Relaxed structures: Ge

The crystal structure of Ge at 1.5 GPa was changed from diamond to lonsdaleite, Immm or C2/c. The composition was held, and the atoms and the lattice relaxed at 1.5 GPa within each structure's symmetry.

Ge (P63/mmc), at 1.5 GPa, relaxed in LDA (GPAW):
{"group": "P6_3/mmc", "cell": {"a": 3.941, "c": 6.499}, "sites": [["Ge", "4f", "1/3", "2/3", 0.0629]]}

Ge (Fm-3m), at 1.5 GPa, relaxed in LDA (GPAW):
{"group": "Fm-3m", "cell": {"a": 4.142}, "sites": [["Ge", "4a", 0, 0, 0]]}

Ge (Fm-3m), at 1.5 GPa, relaxed in PBE (CP2K):
{"group": "Fm-3m", "cell": {"a": 4.278}, "sites": [["Ge", "4a", 0, 0, 0]]}

Ge (C2/m), at 1.5 GPa, relaxed in LDA (GPAW):
{"group": "C2/m", "cell": {"a": 3.858, "b": 4.339, "c": 2.845, "beta": 131.99}, "sites": [["Ge", "2b", 0, 0.5, 0]]}

Ge (C2/m), at 1.5 GPa, relaxed in PBE (CP2K):
{"group": "C2/m", "cell": {"a": 4.06, "b": 4.434, "c": 2.951, "beta": 132.61}, "sites": [["Ge", "2b", 0, 0.5, 0]]}
